Relaxed structures: Na2LiIrCl6

In Na2LiIrCl6, one Na atom in 8 (site 1 of 2) was replaced by Cd, Hg or Pb. All runs used one cell of 40 atoms, in which the atoms and the lattice relaxed.

Na2LiIrCl6 (R3), relaxed in HSE06:
{"group": "R3", "cell": {"a": 6.489, "c": 20.027}, "sites": [["Cl", "9b", 0.0428, 0.3584, 0.9069], ["Cl", "9b", 0.045, 0.6767, 0.7707], ["Ir", "3a", 0, 0, 0.1735], ["Li", "3a", 0, 0, 0.8287], ["Na", "3a", 0, 0, 0.507], ["Na", "3a", 0, 0, 0.9997]]}

Cd substituting for Na (site 1 of 2) in Na2LiIrCl6 (R3), 1 in 8, spin-polarized, relaxed in r2SCAN:
{"group": "R3", "cell": {"a": 12.919, "c": 19.667}, "sites": [["Cd", "3a", 0, 0, 0.9968], ["Cl", "9b", 0.0032, 0.1486, 0.1016], ["Cl", "9b", 0.0035, 0.6506, 0.1032], ["Cl", "9b", 0.0076, 0.321, 0.5742], ["Cl", "9b", 0.0084, 0.8538, 0.2422], ["Cl", "9b", 0.0109, 0.8273, 0.5744], ["Cl", "9b", 0.0138, 0.1867, 0.4323], ["Cl", "9b", 0.172, 0.4854, 0.4369], ["Cl", "9b", 0.1782, 0.6912, 0.5795], ["Ir", "3a", 0, 0, 0.1739], ["Ir", "9b", 0.0017, 0.5003, 0.1735], ["Li", "3a", 0, 0, 0.8258], ["Li", "9b", 0.1695, 0.8293, 0.1624], ["Na", "3a", 0, 0, 0.5021], ["Na", "9b", 0.0025, 0.502, 0.5094], ["Na", "9b", 0.167, 0.831, 0.3334]]}

Cd substituting for Na (site 1 of 2) in Na2LiIrCl6 (R3), 1 in 8, spin-polarized, relaxed in PBEsol:
{"group": "R3", "cell": {"a": 12.845, "c": 19.909}, "sites": [["Cd", "3a", 0, 0, 0.9976], ["Cl", "9b", 0.0025, 0.1472, 0.1034], ["Cl", "9b", 0.0035, 0.6492, 0.1041], ["Cl", "9b", 0.0074, 0.3194, 0.5724], ["Cl", "9b", 0.011, 0.8553, 0.2408], ["Cl", "9b", 0.011, 0.8273, 0.5718], ["Cl", "9b", 0.0151, 0.1896, 0.4331], ["Cl", "9b", 0.1727, 0.4856, 0.4386], ["Cl", "9b", 0.1785, 0.6937, 0.5773], ["Ir", "3a", 0, 0, 0.174], ["Ir", "9b", 0.0017, 0.4999, 0.173], ["Li", "3a", 0, 0, 0.8315], ["Li", "9b", 0.1683, 0.8303, 0.1634], ["Na", "3a", 0, 0, 0.4998], ["Na", "9b", 0.0022, 0.5023, 0.51], ["Na", "9b", 0.1685, 0.8295, 0.3337]]}

Cd substituting for Na (site 1 of 2) in Na2LiIrCl6 (R3), 1 in 8, spin-polarized, relaxed in HSE06:
{"group": "R3", "cell": {"a": 13.008, "c": 20.315}, "sites": [["Cd", "3a", 0, 0, 0.001], ["Cl", "9b", 0.0039, 0.6491, 0.1038], ["Cl", "9b", 0.0057, 0.8531, 0.2436], ["Cl", "9b", 0.0067, 0.1493, 0.1097], ["Cl", "9b", 0.0103, 0.8254, 0.5698], ["Cl", "9b", 0.0105, 0.3196, 0.5709], ["Cl", "9b", 0.0173, 0.1891, 0.4345], ["Cl", "9b", 0.1712, 0.4821, 0.4382], ["Cl", "9b", 0.1746, 0.6922, 0.5725], ["Ir", "3a", 0, 0, 0.1784], ["Ir", "9b", 0.0024, 0.5014, 0.1716], ["Li", "3a", 0, 0, 0.8295], ["Li", "9b", 0.1697, 0.8299, 0.1625], ["Na", "3a", 0, 0, 0.5017], ["Na", "9b", 0.001, 0.5007, 0.5089], ["Na", "9b", 0.1669, 0.8316, 0.3329]]}

Hg substituting for Na (site 1 of 2) in Na2LiIrCl6 (R3), 1 in 8, spin-polarized, relaxed in r2SCAN:
{"group": "R3", "cell": {"a": 12.926, "c": 20.217}, "sites": [["Cl", "9b", 0.0028, 0.8501, 0.2469], ["Cl", "9b", 0.0052, 0.651, 0.1021], ["Cl", "9b", 0.0094, 0.1514, 0.1114], ["Cl", "9b", 0.0095, 0.8266, 0.5704], ["Cl", "9b", 0.0109, 0.3213, 0.5721], ["Cl", "9b", 0.0148, 0.1878, 0.4332], ["Cl", "9b", 0.1704, 0.6892, 0.5719], ["Cl", "9b", 0.1715, 0.4837, 0.4369], ["Hg", "3a", 0, 0, 0.9981], ["Ir", "3a", 0, 0, 0.1808], ["Ir", "9b", 0.0028, 0.5015, 0.1711], ["Li", "3a", 0, 0, 0.8303], ["Li", "9b", 0.1691, 0.8296, 0.1634], ["Na", "3a", 0, 0, 0.5003], ["Na", "9b", 0.167, 0.833, 0.8405], ["Na", "9b", 0.1675, 0.8321, 0.3327]]}

Hg substituting for Na (site 1 of 2) in Na2LiIrCl6 (R3), 1 in 8, spin-polarized, relaxed in PBEsol:
{"group": "R3", "cell": {"a": 12.852, "c": 20.324}, "sites": [["Cl", "9b", 0.0057, 0.852, 0.2443], ["Cl", "9b", 0.006, 0.6503, 0.1034], ["Cl", "9b", 0.0082, 0.1494, 0.1105], ["Cl", "9b", 0.0098, 0.32, 0.5707], ["Cl", "9b", 0.01, 0.8265, 0.5696], ["Cl", "9b", 0.0151, 0.1893, 0.4341], ["Cl", "9b", 0.1717, 0.6909, 0.5716], ["Cl", "9b", 0.1726, 0.4836, 0.4383], ["Hg", "3a", 0, 0, 0.9972], ["Ir", "3a", 0, 0, 0.179], ["Ir", "9b", 0.0028, 0.5011, 0.1714], ["Li", "3a", 0, 0, 0.8342], ["Li", "9b", 0.168, 0.8304, 0.1646], ["Na", "3a", 0, 0, 0.4998], ["Na", "9b", 0.1664, 0.8329, 0.8404], ["Na", "9b", 0.1681, 0.8317, 0.3334]]}

Hg substituting for Na (site 1 of 2) in Na2LiIrCl6 (R3), 1 in 8, spin-polarized, relaxed in HSE06:
{"group": "R3", "cell": {"a": 13.011, "c": 20.445}, "sites": [["Cl", "9b", 0.0024, 0.8515, 0.2458], ["Cl", "9b", 0.0044, 0.6493, 0.1034], ["Cl", "9b", 0.0099, 0.1502, 0.1126], ["Cl", "9b", 0.01, 0.8246, 0.5691], ["Cl", "9b", 0.0117, 0.3202, 0.5705], ["Cl", "9b", 0.0175, 0.1888, 0.435], ["Cl", "9b", 0.1707, 0.4812, 0.4378], ["Cl", "9b", 0.1721, 0.6901, 0.5703], ["Hg", "3a", 0, 0, 0.9997], ["Ir", "3a", 0, 0, 0.1809], ["Ir", "9b", 0.0024, 0.5016, 0.1711], ["Li", "3a", 0, 0, 0.8294], ["Li", "9b", 0.17, 0.8293, 0.1625], ["Na", "3a", 0, 0, 0.5022], ["Na", "9b", 0.1663, 0.8327, 0.3327], ["Na", "9b", 0.1667, 0.334, 0.8409]]}

Pb substituting for Na (site 1 of 2) in Na2LiIrCl6 (R3), 1 in 8, spin-polarized, relaxed in r2SCAN:
{"group": "R3", "cell": {"a": 12.963, "c": 19.996}, "sites": [["Cl", "9b", 0.0034, 0.8514, 0.2457], ["Cl", "9b", 0.0036, 0.6511, 0.1028], ["Cl", "9b", 0.0084, 0.1528, 0.1092], ["Cl", "9b", 0.0086, 0.8278, 0.5713], ["Cl", "9b", 0.0099, 0.3203, 0.5737], ["Cl", "9b", 0.0128, 0.1874, 0.4311], ["Cl", "9b", 0.1683, 0.6865, 0.5787], ["Cl", "9b", 0.1711, 0.4839, 0.4375], ["Ir", "3a", 0, 0, 0.1791], ["Ir", "9b", 0.0033, 0.5021, 0.1724], ["Li", "3a", 0, 0, 0.8135], ["Li", "9b", 0.1723, 0.8262, 0.1627], ["Na", "3a", 0, 0, 0.4977], ["Na", "9b", 0.0007, 0.4998, 0.509], ["Na", "9b", 0.1664, 0.8311, 0.333], ["Pb", "3a", 0, 0, 0.9959]]}

Pb substituting for Na (site 1 of 2) in Na2LiIrCl6 (R3), 1 in 8, spin-polarized, relaxed in PBEsol:
{"group": "R3", "cell": {"a": 12.875, "c": 20.157}, "sites": [["Cl", "9b", 0.0044, 0.6502, 0.104], ["Cl", "9b", 0.007, 0.1511, 0.1078], ["Cl", "9b", 0.0073, 0.8533, 0.2421], ["Cl", "9b", 0.0093, 0.3198, 0.5723], ["Cl", "9b", 0.0097, 0.827, 0.5707], ["Cl", "9b", 0.0134, 0.1891, 0.433], ["Cl", "9b", 0.171, 0.6885, 0.577], ["Cl", "9b", 0.1723, 0.4842, 0.4387], ["Ir", "3a", 0, 0, 0.1766], ["Ir", "9b", 0.0026, 0.5012, 0.1726], ["Li", "3a", 0, 0, 0.82], ["Li", "9b", 0.1702, 0.827, 0.1648], ["Na", "3a", 0, 0, 0.4985], ["Na", "9b", 0.0011, 0.5004, 0.5086], ["Na", "9b", 0.1672, 0.8316, 0.3339], ["Pb", "3a", 0, 0, 0.9961]]}

Pb substituting for Na (site 1 of 2) in Na2LiIrCl6 (R3), 1 in 8, spin-polarized, relaxed in HSE06:
{"group": "R3", "cell": {"a": 13.051, "c": 20.217}, "sites": [["Cl", "9b", 0.0028, 0.6494, 0.1046], ["Cl", "9b", 0.0038, 0.8532, 0.2441], ["Cl", "9b", 0.0078, 0.1504, 0.1098], ["Cl", "9b", 0.0088, 0.8262, 0.5701], ["Cl", "9b", 0.0104, 0.3188, 0.5722], ["Cl", "9b", 0.0156, 0.1888, 0.4329], ["Cl", "9b", 0.1695, 0.6888, 0.5783], ["Cl", "9b", 0.1712, 0.4823, 0.439], ["Ir", "3a", 0, 0, 0.1785], ["Ir", "9b", 0.0031, 0.5024, 0.1728], ["Li", "3a", 0, 0, 0.8096], ["Li", "9b", 0.173, 0.8262, 0.1619], ["Na", "3a", 0, 0, 0.4989], ["Na", "9b", 0.0008, 0.4995, 0.5099], ["Na", "9b", 0.1652, 0.8316, 0.3331], ["Pb", "3a", 0, 0, 0.9947]]}
